Crystal record: Cs2TiBr3I3 (R3m)

Cs2TiBr3I3 was built from Cs2ZrBr3I3 (R3m; itself made from Cs2HfI6 by substitution) by replacing Zr by Ti.

We optimised the atoms and lattice with plane-wave r2SCAN in VASP, keeping the symmetry. For comparison we relaxed it with PBEsol (Quantum ESPRESSO), the machine-learned potential SevenNet-l3i5 and TPSS (VASP).

Computing times, on virtual CPUs of a shared Intel Xeon server
Method | k-points | One run
r2SCAN (VASP) | 4×4×4 | not given
r2SCAN (GPAW) | 4×4×4 | 7.3 min on 8 CPUs
PBEsol (Quantum ESPRESSO) | 4×4×4 | not given
TPSS (VASP) | 4×4×4 | not given
SevenNet-l3i5 | n/a | under 1 s on 1 CPU
One run is the wall time to compute the 9-atom cell from scratch, at fixed geometry with those k-points, plus any analysis of its bands, orbitals and charges, which differs between methods.

Spin-orbit coupling is left out of the properties listed below, though the crystal holds I. The formation energy's elemental references include the Br2 molecule and the I2 molecule.

Property | r2SCAN | PBEsol | SevenNet-l3i5 | TPSS
Band gap (eV) | 1.19 | 0.83 | n/a | 1.12
Formation energy (eV/atom) | −1.681 | −1.524 | −1.450 | −1.452
Volume per atom (Å³) | 40.09 | 37.40 | 42.03 | 43.20
Bulk modulus (GPa) | n/a | n/a | 7 | n/a
Harmonic-mean hole mass (m_e) | 0.79 | n/a | n/a | n/a

In r2SCAN the gap is nearly direct; the valence edge is mainly I p; the conduction edge is mainly Ti d.

At 0 K, SevenNet-l3i5 finds no imaginary vibration in a supercell of 72 atoms.

{"space_group": "R3m (No. 160, hexagonal axes)", "abc_angstrom": [8.03, 8.03, 19.384], "angles": [90, 90, 120], "sites": [["Br", "9b", 0.1498, 0.2997, 0.0776], ["Ti", "3a", 0, 0, 0.006], ["I", "9b", 0.5059, 0.0117, 0.2531], ["Cs", "3a", 0, 0, 0.7502], ["Cs", "3a", 0, 0, 0.2518]]}

Ti has 3 Br at 2.50 and 3 I at 2.79 Å.